Be4Sn4P4BiSb3 (P1)

Be4Sn4P4BiSb3 was built from BeSnPAs (Cc) by replacing As by Bi, then replacing 75% of the Bi by Sb in an ordered pattern.

The geometry is from HSE06 (our DFT code, 420 eV cutoff). Single-point runs followed with SCAN+rVV10 (VASP). Values from r2SCAN (our DFT code) and the machine-learned potential MACE-MPA-0 follow a separate relaxation.

Computing times, on virtual CPUs of a shared AMD EPYC server
Method | k-points | One run
HSE06 (our DFT code) | 5×5×4 | 3 min on 8 CPUs
HSE06 (VASP) | 2×2×2 | not given
r2SCAN (our DFT code) | 5×5×4 | 2.6 min on 2 CPUs
SCAN+rVV10 (VASP) | 5×5×4 | not given
HSE12 (VASP) | 3×3×2 | not given
MACE-MPA-0 | n/a | under 1 s on 1 CPU
One run is the wall time to compute the 16-atom cell from scratch, at fixed geometry with those k-points, plus any analysis of its bands, orbitals and charges, which differs between methods. Semilocal runs correct the energies, forces and stresses of HSE06 (VASP) for a coarse k-mesh, and a single run's time leaves them out.

Spin-orbit coupling is left out of the properties listed below, though the crystal holds Bi and Sb. The formation energy's elemental references include orthorhombic P. SCAN+rVV10 is the meta-GGA SCAN with nonlocal correlation for dispersion forces. SCAN+rVV10 typically makes a semiconductor's gap 0.8 eV too narrow.

The crystal is triclinic (P1). Its primitive cell in fractional coordinates:
a, b, c = 7.021, 7.014, 8.139 Å; α, β, γ = 90.55°, 90.59°, 70.84°
Be 0.4112 0.5977 0.5106
Be 0.8985 0.1013 0.0109
Be 0.8453 0.6478 0.7705
Be 0.3495 0.1506 0.2605
P 0.9745 0.7767 0.9693
P 0.4763 0.2756 0.4676
P 0.5244 0.727 0.7211
P 0.0243 0.2269 0.2165
Sb 0.9715 0.2755 0.7693
Sb 0.4733 0.7767 0.2693
Sb 0.5252 0.2233 0.0195
Bi 0.0302 0.7176 0.526
Sn 0.3884 0.1124 0.7223
Sn 0.8887 0.6109 0.2212
Sn 0.8603 0.1406 0.4704
Sn 0.3583 0.6395 0.9738

Property | HSE06 | r2SCAN | MACE-MPA-0 | SCAN+rVV10
Band gap (eV) | 0.57 | 0.25 | n/a | 0.14
Formation energy (eV/atom) | −0.114 | −0.109 | −0.067 | n/a
Volume per atom (Å³) | 23.66 | 23.92 | 23.98 | n/a
Bulk modulus (GPa) | n/a | n/a | 58 | n/a

In HSE06 the gap is indirect.

At 0 K, MACE-MPA-0 finds no imaginary vibration at the zone centre.